Relaxed structures: C27H20OSe2

In C27H20OSe2, every Se atom was replaced by S or Te. Each began in the structure of C27H20OSe2, and the atoms and the lattice relaxed within its symmetry.

C27H20OSe2 (P-1), relaxed in rVV10:
{"group": "P-1", "cell": {"a": 7.895, "b": 10.669, "c": 13.394, "alpha": 105.71, "beta": 96.56, "gamma": 101.9}, "sites": [["C", "2i", 0.0745, 0.2801, 0.5466], ["C", "2i", 0.0878, 0.1991, 0.6125], ["C", "2i", 0.1459, 0.4192, 0.5862], ["C", "2i", 0.1708, 0.257, 0.7178], ["C", "2i", 0.1963, 0.7415, 0.0959], ["C", "2i", 0.2029, 0.8583, 0.848], ["C", "2i", 0.2307, 0.4767, 0.6916], ["C", "2i", 0.238, 0.6696, 0.0045], ["C", "2i", 0.2402, 0.4185, 0.1385], ["C", "2i", 0.2429, 0.3959, 0.7574], ["C", "2i", 0.2663, 0.5044, 0.2416], ["C", "2i", 0.2674, 0.2893, 0.1214], ["C", "2i", 0.2768, 0.8453, 0.5895], ["C", "2i", 0.2877, 0.9193, 0.2664], ["C", "2i", 0.3207, 0.4612, 0.3269], ["C", "2i", 0.3211, 0.2457, 0.2069], ["C", "2i", 0.3265, 0.7842, 0.4964], ["C", "2i", 0.3275, 0.8479, 0.1714], ["C", "2i", 0.3485, 0.3323, 0.3097], ["C", "2i", 0.3714, 0.0853, 0.4428], ["C", "2i", 0.3723, 0.0082, 0.7738], ["C", "2i", 0.407, 0.9435, 0.6742], ["C", "2i", 0.4119, 0.6999, 0.984], ["C", "2i", 0.4148, 0.0196, 0.3448], ["C", "2i", 0.4571, 0.196, 0.9471], ["C", "2i", 0.4954, 0.1167, 0.8503], ["C", "2i", 0.4972, 0.1823, 0.5196], ["H", "2i", 0.0348, 0.0904, 0.5821], ["H", "2i", 0.0635, 0.7191, 0.1129], ["H", "2i", 0.0677, 0.8291, 0.8607], ["H", "2i", 0.1362, 0.4827, 0.5353], ["H", "2i", 0.1381, 0.5887, 0.946], ["H", "2i", 0.1534, 0.8944, 0.2805], ["H", "2i", 0.1795, 0.194, 0.769], ["H", "2i", 0.2009, 0.4529, 0.0719], ["H", "2i", 0.2274, 0.7118, 0.4323], ["H", "2i", 0.2369, 0.772, 0.7957], ["H", "2i", 0.2371, 0.0556, 0.4552], ["H", "2i", 0.2454, 0.6051, 0.2543], ["H", "2i", 0.2884, 0.5846, 0.7214], ["H", "2i", 0.2949, 0.897, 0.9234], ["H", "2i", 0.31, 0.4394, 0.8392], ["H", "2i", 0.34, 0.1445, 0.193], ["H", "2i", 0.3425, 0.5279, 0.4072], ["H", "2i", 0.3908, 0.2988, 0.3762], ["H", "2i", 0.4419, 0.6401, 0.9117], ["H", "2i", 0.4637, 0.2323, 0.5945], ["O", "2i", 0.2073, 0.9639, 0.7973], ["Se", "2i", 0.0287, 0.8063, 0.6025], ["Se", "2i", 0.2188, 0.1633, 0.9793]]}

C27H20OS2 (P-1), relaxed in rVV10:
{"group": "P-1", "cell": {"a": 7.867, "b": 10.89, "c": 12.869, "alpha": 104.83, "beta": 97.24, "gamma": 101.96}, "sites": [["C", "2i", 0.0623, 0.2634, 0.5365], ["C", "2i", 0.0851, 0.1932, 0.6126], ["C", "2i", 0.1294, 0.4001, 0.5684], ["C", "2i", 0.1715, 0.2595, 0.72], ["C", "2i", 0.1801, 0.8855, 0.8595], ["C", "2i", 0.1837, 0.7478, 0.0837], ["C", "2i", 0.217, 0.4662, 0.6763], ["C", "2i", 0.2219, 0.6735, 0.9903], ["C", "2i", 0.2373, 0.3958, 0.752], ["C", "2i", 0.2548, 0.4273, 0.1309], ["C", "2i", 0.2717, 0.5142, 0.2349], ["C", "2i", 0.2726, 0.856, 0.5917], ["C", "2i", 0.2805, 0.3013, 0.1208], ["C", "2i", 0.2827, 0.9243, 0.2568], ["C", "2i", 0.3149, 0.4755, 0.3284], ["C", "2i", 0.3202, 0.8497, 0.1605], ["C", "2i", 0.3229, 0.2626, 0.2148], ["C", "2i", 0.3236, 0.7933, 0.497], ["C", "2i", 0.3407, 0.35, 0.3184], ["C", "2i", 0.37, 0.0873, 0.4372], ["C", "2i", 0.3717, 0.0197, 0.7813], ["C", "2i", 0.3967, 0.697, 0.9696], ["C", "2i", 0.4056, 0.951, 0.68], ["C", "2i", 0.4136, 0.0199, 0.3377], ["C", "2i", 0.4657, 0.205, 0.9596], ["C", "2i", 0.4983, 0.1792, 0.5175], ["C", "2i", 0.4997, 0.8769, 0.1397], ["H", "2i", 0.0359, 0.0867, 0.5879], ["H", "2i", 0.0448, 0.8711, 0.8747], ["H", "2i", 0.0501, 0.7314, 0.1009], ["H", "2i", 0.1131, 0.4539, 0.5087], ["H", "2i", 0.1184, 0.5962, 0.9305], ["H", "2i", 0.1467, 0.9056, 0.27], ["H", "2i", 0.1867, 0.2051, 0.7793], ["H", "2i", 0.1979, 0.7939, 0.8071], ["H", "2i", 0.2233, 0.4576, 0.0579], ["H", "2i", 0.2236, 0.7239, 0.4301], ["H", "2i", 0.2333, 0.0627, 0.4478], ["H", "2i", 0.252, 0.6121, 0.2419], ["H", "2i", 0.2692, 0.5724, 0.7003], ["H", "2i", 0.2751, 0.9184, 0.9372], ["H", "2i", 0.3058, 0.4455, 0.8361], ["H", "2i", 0.3297, 0.5433, 0.4095], ["H", "2i", 0.3406, 0.1641, 0.2063], ["H", "2i", 0.3738, 0.3196, 0.3912], ["H", "2i", 0.4232, 0.6369, 0.895], ["H", "2i", 0.4652, 0.2302, 0.5941], ["O", "2i", 0.2029, 0.9867, 0.8033], ["S", "2i", 0.0429, 0.8248, 0.6022], ["S", "2i", 0.2458, 0.1847, 0.9887]]}

C27H20OS2 (P-1), relaxed in r2SCAN+D3(BJ):
{"group": "P-1", "cell": {"a": 7.851, "b": 10.925, "c": 12.85, "alpha": 105.42, "beta": 97.5, "gamma": 101.49}, "sites": [["C", "2i", 0.0615, 0.2617, 0.536], ["C", "2i", 0.0829, 0.1918, 0.6112], ["C", "2i", 0.1306, 0.3968, 0.5688], ["C", "2i", 0.17, 0.257, 0.7187], ["C", "2i", 0.1877, 0.887, 0.8588], ["C", "2i", 0.188, 0.7481, 0.0843], ["C", "2i", 0.219, 0.4618, 0.6767], ["C", "2i", 0.2257, 0.6748, 0.9904], ["C", "2i", 0.2383, 0.3918, 0.7516], ["C", "2i", 0.255, 0.4246, 0.1309], ["C", "2i", 0.2714, 0.856, 0.5915], ["C", "2i", 0.2717, 0.5113, 0.235], ["C", "2i", 0.281, 0.2997, 0.1203], ["C", "2i", 0.2867, 0.9235, 0.2581], ["C", "2i", 0.3154, 0.4734, 0.3281], ["C", "2i", 0.3216, 0.7929, 0.4969], ["C", "2i", 0.3236, 0.8495, 0.1614], ["C", "2i", 0.324, 0.2616, 0.2138], ["C", "2i", 0.3413, 0.3487, 0.3176], ["C", "2i", 0.3711, 0.0198, 0.7809], ["C", "2i", 0.374, 0.0874, 0.4382], ["C", "2i", 0.3991, 0.6982, 0.9695], ["C", "2i", 0.4043, 0.9513, 0.6795], ["C", "2i", 0.4167, 0.0195, 0.3387], ["C", "2i", 0.4642, 0.2043, 0.9594], ["C", "2i", 0.4983, 0.8202, 0.4821], ["C", "2i", 0.4988, 0.1231, 0.8597], ["H", "2i", 0.0318, 0.0865, 0.5857], ["H", "2i", 0.0539, 0.8715, 0.8747], ["H", "2i", 0.0556, 0.7312, 0.1019], ["H", "2i", 0.1149, 0.4503, 0.5098], ["H", "2i", 0.1227, 0.598, 0.9304], ["H", "2i", 0.152, 0.9048, 0.2717], ["H", "2i", 0.1844, 0.2026, 0.7771], ["H", "2i", 0.2068, 0.7965, 0.8059], ["H", "2i", 0.2218, 0.7229, 0.4305], ["H", "2i", 0.2228, 0.4541, 0.0582], ["H", "2i", 0.2388, 0.0629, 0.4494], ["H", "2i", 0.2515, 0.6084, 0.2426], ["H", "2i", 0.2731, 0.5668, 0.7014], ["H", "2i", 0.2835, 0.9202, 0.936], ["H", "2i", 0.3079, 0.4407, 0.8356], ["H", "2i", 0.3305, 0.541, 0.4093], ["H", "2i", 0.3424, 0.164, 0.2047], ["H", "2i", 0.3747, 0.3188, 0.3899], ["H", "2i", 0.4252, 0.6385, 0.8947], ["H", "2i", 0.4693, 0.2315, 0.5943], ["O", "2i", 0.2057, 0.9862, 0.8033], ["S", "2i", 0.0442, 0.8249, 0.6024], ["S", "2i", 0.2469, 0.1838, 0.9885]]}
